Relaxed structures: GeSi3O8

In GeSi3O8, one Si atom in 6 (site 2 of 2) was replaced by Al or Sb. All runs used one cell of 24 atoms, in which the atoms and the lattice relaxed.

Al substituting for Si (site 2 of 2) in GeSi3O8 (Cmmm), 1 in 6, relaxed in PBEsol (Quantum ESPRESSO):
{"group": "Immm", "cell": {"a": 6.012, "b": 6.101, "c": 10.992}, "sites": [["Al", "2a", 0, 0, 0], ["Ge", "4i", 0, 0, 0.249], ["O", "4g", 0, 0.3112, 0], ["O", "4h", 0, 0.307, 0.5], ["O", "8l", 0, 0.3139, 0.2471], ["O", "8m", 0.1968, 0, 0.3815], ["O", "8m", 0.207, 0, 0.125], ["Si", "2c", 0, 0, 0.5], ["Si", "4j", 0, 0.5, 0.121], ["Si", "4j", 0, 0.5, 0.3741]]}

Sb substituting for Si (site 2 of 2) in GeSi3O8 (Cmmm), 1 in 6, relaxed in PBEsol (Quantum ESPRESSO):
{"group": "Immm", "cell": {"a": 6.132, "b": 6.245, "c": 11.255}, "sites": [["Ge", "4i", 0, 0, 0.2576], ["O", "4g", 0, 0.3259, 0], ["O", "4h", 0, 0.3127, 0.5], ["O", "8l", 0, 0.3142, 0.2451], ["O", "8m", 0.1949, 0, 0.3839], ["O", "8m", 0.2144, 0, 0.1389], ["Sb", "2a", 0, 0, 0], ["Si", "2c", 0, 0, 0.5], ["Si", "4j", 0, 0.5, 0.125], ["Si", "4j", 0, 0.5, 0.372]]}
